Monoclinic Ru2PtNi from first principles

The starting structure is that of CoPt (R-3m), with half of the Pt replaced by Ru and Co replaced by equal parts of Ru and Ni in one ordered arrangement.

Structure relaxed by PBEsol in the program Quantum ESPRESSO. Relaxed separately: the machine-learned potential MACE-MPA-0.

Computing times, on virtual CPUs of a shared server
Method | k-points | One run
PBEsol (Quantum ESPRESSO) | 14×14×8 | 2.6 min on 8 CPUs
r2SCAN (VASP) | 14×14×8 | not given
MACE-MPA-0 | n/a | under 1 s on 1 CPU
One run is the wall time to compute the 4-atom cell from scratch, at fixed geometry with those k-points, plus any analysis of its bands, orbitals and charges, which differs between methods.

The density of states is a broadened average over interpolated bands, and can be 20% or more from the value at the Fermi level itself. The properties listed below are for a state with no moment on Ni. The Fermi velocity is from interpolated bands, which at times puts it 10 to 20% too low.

data_Ru2PtNi
_symmetry_space_group_name_H-M 'Cm'
_symmetry_Int_Tables_number 8
_cell_length_a 8.745
_cell_length_b 2.653
_cell_length_c 4.587
_cell_angle_alpha 90
_cell_angle_beta 100.06
_cell_angle_gamma 90
loop_
_atom_site_label
_atom_site_fract_x
_atom_site_fract_y
_atom_site_fract_z
Ni1 0.5015 0 0.5019
Ru1 0.9976 0 0.9796
Ru2 0.2497 0 0.757
Pt1 0.7513 0 0.2615

Formation energy (eV/atom): PBEsol gives 0.057, MACE-MPA-0 gives 0.056
Volume per atom (Å³): PBEsol gives 13.10, MACE-MPA-0 gives 13.74
Bulk modulus (GPa): MACE-MPA-0 gives 260
Density of states at E_F (states/eV per atom): PBEsol gives 1.13
Mean Fermi velocity (10⁵ m/s): PBEsol gives 3.5

It has no band gap in PBEsol, and the states at the Fermi level are mainly Ru d and Ni d.

At 0 K, MACE-MPA-0 finds no imaginary vibration in a supercell of 32 atoms. In PBEsol it is unstable against its elements.